In2Ga2BAlAs6 (Cm)

In2Ga2BAlAs6 was derived from In2Ga3AlAs6 (Cm; itself made from GaAs by substitution) by replacing 33.3% of the Ga by B in an ordered pattern.

Method
Structure relaxed by PBEsol in the program Quantum ESPRESSO. Also run on that structure: the hybrid HSE06@PBE (GPAW). Relaxed separately: the machine-learned potential PET-MAD-S 1.6.

Computing times, on virtual CPUs of a shared server
Method | k-points | One run
PBEsol (Quantum ESPRESSO) | 7×7×3 | not given
r2SCAN (GPAW) | 7×7×3 | 11 min on 4 CPUs
HSE06@PBE (GPAW) | 4×4×2 | 3.8 min on 4 CPUs
PET-MAD-S 1.6 | n/a | under 1 s on 1 CPU
One run is the wall time to compute the 12-atom cell from scratch, at fixed geometry with those k-points, plus any analysis of its bands, orbitals and charges, which differs between methods.

Structure
data_In2Ga2BAlAs6
_symmetry_space_group_name_H-M 'Cm'
_symmetry_Int_Tables_number 8
_cell_length_a 13.172
_cell_length_b 3.972
_cell_length_c 11.484
_cell_angle_alpha 90
_cell_angle_beta 115.29
_cell_angle_gamma 90
loop_
_atom_site_label
_atom_site_fract_x
_atom_site_fract_y
_atom_site_fract_z
Al1 0.004 0 0.4864
B1 0.6706 0 0.3365
Ga1 0.6644 0 0.8355
Ga2 0.3357 0 0.1817
As1 0.5248 0 0.3705
As2 0.1544 0 0.707
As3 0.4976 0 0.8711
As4 0.8212 0 0.0509
As5 0.1765 0 0.2429
As6 0.8213 0 0.5014
In1 0.0043 0 0.0169
In2 0.3253 0 0.6492

Stability
At 0 K, PET-MAD-S 1.6 finds no imaginary vibration in a supercell of 48 atoms. Its PBEsol energy of mixing from In2Ga3AlAs6 and In2B3AlAs6 in the Cm structure is +8 meV/atom.

Properties
Method | Band gap (eV) | Formation energy (eV/atom) | Volume per atom (Å³) | Bulk modulus (GPa)
PBEsol | 0.27 | −0.144 | 22.64 | n/a
HSE06@PBE | 0.97 | n/a | n/a | n/a
PET-MAD-S 1.6 | n/a | −0.284 | 22.75 | 67

The PBEsol gap is so narrow that the bands may be crossed or inverted. The tight-binding model GFN1-xTB has no result, as it failed a test of convergence.